Relaxed structures: Mg2Zn2TeSe3

The amount of Ga in Mg2Zn2TeSe3 was varied, by putting it in place of one Zn atom in cells of 32 and 16 atoms. In each cell the atoms and the lattice relaxed.

Mg2Zn2TeSe3 (Fmm2), relaxed in PW91 (GPAW):
{"group": "Fmm2", "cell": {"a": 8.414, "b": 8.454, "c": 11.979}, "sites": [["Mg", "8d", 0.2358, 0, 0.2443], ["Se", "4a", 0, 0, 0.383], ["Se", "8b", 0.25, 0.25, 0.1196], ["Te", "4a", 0, 0, 0.8811], ["Zn", "8c", 0, 0.2399, 0.504]]}

Ga substituting for Zn in Mg2Zn2TeSe3 (Fmm2), 12.5% Ga, relaxed in PBE (VASP):
32
Lattice="0 8.5059 0.0142 8.5008 -4.263 -6.015 -8.5008 -4.263 -6.015" pbc="T T T"
Se -0.005 -6.405 -10.477
Se -0.095 -2.161 -10.505
Zn -2.124 -6.315 -9.073
Zn -2.159 -2.234 -9.064
Ga 2.125 -2.037 -9.07
Zn 2.125 2.03 -9.108
Se -2.109 -4.273 -7.615
Te 2.125 -4.34 -7.551
Te -2.099 -0.023 -7.583
Se 2.125 0.08 -7.547
Mg -8.403 -0.027 -5.972
Mg -4.348 -0.027 -5.972
Mg -4.111 4.246 -5.957
Mg 8.361 4.246 -5.957
Mg 0.111 0.021 -5.903
Mg 4.14 0.021 -5.903
Mg -0.136 4.244 -5.913
Mg 4.387 4.244 -5.913
Se -4.245 -2.142 -4.462
Se -4.155 2.102 -4.49
Se 0.002 -2.13 -4.444
Se 4.249 -2.13 -4.444
Se 0.015 2.134 -4.41
Se 4.236 2.134 -4.41
Zn -2.126 -2.052 -3.058
Zn -2.092 2.029 -3.049
Zn 2.125 2.21 -3.033
Zn 2.125 6.288 -3.04
Se -2.141 -0.01 -1.6
Te 2.125 -0.011 -1.559
Te -2.152 4.24 -1.568
Se 2.125 4.253 -1.576

Ga substituting for Zn in Mg2Zn2TeSe3 (Fmm2), 25% Ga, relaxed in PBE (VASP):
16
Lattice="0 -4.237 5.995 0 4.2747 6.0216 -8.5979 0 0" pbc="T T T"
Mg -4.143 0.016 0.06
Mg -0.156 0.016 0.06
Ga -6.448 -2.005 2.885
Zn -6.448 2.059 2.95
Te -2.149 -0.013 4.433
Se -6.448 0.08 4.488
Mg -8.511 0.017 6.079
Mg -4.386 0.017 6.079
Se -4.3 -2.11 7.579
Se 0.001 -2.11 7.579
Se -4.189 2.149 7.55
Se -0.11 2.149 7.55
Zn -2.149 -2.028 8.958
Zn -2.149 2.055 8.971
Se -2.149 0.022 10.416
Te -6.448 -0.012 10.496

Ga substituting for Zn in Mg2Zn2TeSe3 (Fmm2), 25% Ga, relaxed in PW91 (GPAW):
16
Lattice="0 -4.2278 5.9852 0 4.2666 6.0126 -8.5783 0 0" pbc="T T T"
Mg -4.134 0.015 0.059
Mg -0.156 0.015 0.059
Ga -6.434 -2 2.881
Zn -6.434 2.058 2.946
Te -2.145 -0.014 4.423
Se -6.434 0.085 4.48
Mg -8.493 0.018 6.07
Mg -4.375 0.018 6.07
Se -4.176 2.145 7.541
Se -0.113 2.145 7.541
Se -8.577 -2.105 7.569
Se -4.29 -2.105 7.569
Zn -2.145 -2.027 8.943
Zn -2.145 2.053 8.96
Se -2.145 0.021 10.395
Te -6.434 -0.012 10.477
